Relaxed structures: Mn4PAs3

In Mn4PAs3, one Mn atom in 16 (site 2 of 4) was replaced by Ti or Fe. All runs used one cell of 32 atoms, in which the atoms and the lattice relaxed.

Ti substituting for Mn (site 2 of 4) in Mn4PAs3 (Pm), 1 in 16, spin-polarized, relaxed in PBEsol:
32
Lattice="-5.3583 0 -5.9561 5.3896 0 -5.9693 5.3739 -6.5756 -0.0066" pbc="T T T"
As 1.683 -1.641 -11.205
As 3.724 -3.288 -10.258
Mn 5.391 -4.85 -9.567
Mn 0.017 -1.726 -9.56
Mn 2.755 -1.574 -8.859
Mn 2.742 -4.955 -8.818
As 1.128 -3.255 -8.158
As 0.978 0 -8.243
P 4.456 -1.72 -7.355
P 4.359 -4.914 -7.283
P -1.015 -1.662 -7.277
Mn 2.828 -3.241 -6.592
Mn -2.567 0 -6.63
Ti 2.856 0 -6.649
Mn -0.015 0 -5.995
Mn 0.017 -3.269 -5.934
Mn 5.391 -3.307 -5.941
As 1.667 -4.935 -5.242
As 7.015 -4.936 -5.2
As 1.641 -1.64 -5.193
As 3.709 -3.288 -4.296
As -1.559 0 -4.288
As 3.824 0 -4.245
Mn 5.371 -4.841 -3.569
Mn -0.003 -1.734 -3.563
Mn 2.739 -5.001 -2.897
Mn 2.727 -1.621 -2.855
As 1.112 -3.321 -2.195
As 1.026 0 -2.245
P 4.44 -4.856 -1.392
Mn 2.813 -3.335 -0.629
Mn -0.022 0 -0.042

Ti substituting for Mn (site 2 of 4) in Mn4PAs3 (Pm), 1 in 16, spin-polarized, relaxed in r2SCAN (doubtful):
32
Lattice="-5.7027 0 -6.3997 5.6934 0 -6.3756 5.698 -7.3669 0.012" pbc="T T T"
As 1.476 -1.856 -11.994
As -1.376 0 -10.975
As 4.268 -3.682 -10.938
Mn 2.886 -5.544 -9.869
Mn 5.697 -5.503 -9.837
Mn -0.001 -1.864 -9.849
Mn 2.903 -1.807 -9.777
As 1.468 -3.675 -8.831
As 1.395 0 -8.831
P 4.276 -5.509 -7.764
P -1.422 -1.858 -7.776
P 4.348 -1.831 -7.745
Mn -0.034 0 -6.754
Ti 2.91 0 -6.77
Mn -0.007 -3.689 -6.741
Mn 5.691 -3.678 -6.729
Mn 2.905 -3.625 -6.735
Mn -2.797 0 -6.747
As 1.48 -5.511 -5.607
As 7.096 -5.531 -5.61
As 1.398 -1.836 -5.622
As 4.273 -3.685 -4.551
As -1.382 0 -4.557
Mn 2.891 -1.823 -3.481
Mn 2.908 -5.56 -3.39
Mn 5.707 -5.503 -3.436
Mn 0.009 -1.864 -3.448
As 1.444 0 -2.45
As 1.473 -3.692 -2.443
P 4.353 -5.536 -1.358
Mn 2.91 -3.742 -0.348
Mn 0.032 0 -0.341

Fe substituting for Mn (site 2 of 4) in Mn4PAs3 (Pm), 1 in 16, spin-polarized, relaxed in PBEsol:
32
Lattice="-5.3239 0 -5.9189 5.3371 0 -5.9159 5.3305 -6.5823 0.0015" pbc="T T T"
As 1.659 -1.646 -11.116
As 3.732 -3.295 -10.176
Mn 5.339 -4.95 -9.467
Mn 0.009 -1.632 -9.469
Mn 2.717 -4.941 -8.78
Mn 2.711 -1.659 -8.778
As 1.045 -3.301 -8.123
As 1.065 0 -8.104
P 4.337 -4.938 -7.231
P -0.994 -1.645 -7.233
P 4.316 -1.63 -7.217
Mn 2.785 -3.293 -6.569
Mn -2.537 0 -6.566
Fe 2.784 0 -6.554
Mn 0.013 -3.293 -5.919
Mn 5.343 -3.29 -5.918
Mn -5.303 0 -5.911
Mn 0.013 0 -5.91
As 1.652 -4.936 -5.198
As 6.986 -4.941 -5.194
As 1.655 -1.641 -5.196
As 3.726 -3.287 -4.258
As -1.619 0 -4.26
As 3.718 0 -4.27
Mn 5.322 -4.95 -3.554
Mn -0.008 -1.632 -3.556
Mn 2.705 -4.923 -2.86
Mn 2.71 -1.641 -2.862
As 1.039 -3.281 -2.206
As 1.051 0 -2.199
P 4.31 -4.953 -1.299
Mn 2.779 -3.29 -0.651

Fe substituting for Mn (site 2 of 4) in Mn4PAs3 (Pm), 1 in 16, spin-polarized, relaxed in r2SCAN (doubtful):
32
Lattice="-5.6276 0 -6.4047 5.6335 0 -6.3942 5.6306 -7.4015 0.0053" pbc="T T T"
As 1.427 -1.84 -12.039
As 4.257 -3.705 -10.974
As -1.413 0 -10.992
Mn 5.645 -5.566 -9.856
Mn 0.015 -1.836 -9.861
Mn 2.868 -1.846 -9.854
Mn 2.868 -5.548 -9.841
As 1.439 -3.693 -8.843
As 1.468 0 -8.839
P 4.271 -5.555 -7.764
P 4.226 -1.856 -7.769
P -1.359 -1.846 -7.769
Mn 0.003 -3.702 -6.755
Mn 2.876 -3.709 -6.752
Mn -2.75 0 -6.755
Fe 2.903 0 -6.782
Mn 5.634 -3.699 -6.749
Mn 0.072 0 -6.742
As 1.424 -5.561 -5.64
As 7.105 -5.55 -5.629
As 1.474 -1.851 -5.634
As 4.254 -3.697 -4.575
As -1.365 0 -4.578
Mn 2.865 -5.556 -3.454
Mn 0.009 -1.854 -3.452
Mn 5.639 -5.547 -3.447
Mn 2.865 -1.853 -3.441
As 1.436 -3.709 -2.444
As 1.425 0 -2.439
P 4.223 -5.545 -1.37
Mn 2.873 -3.693 -0.353
Mn -0.082 0 -0.37
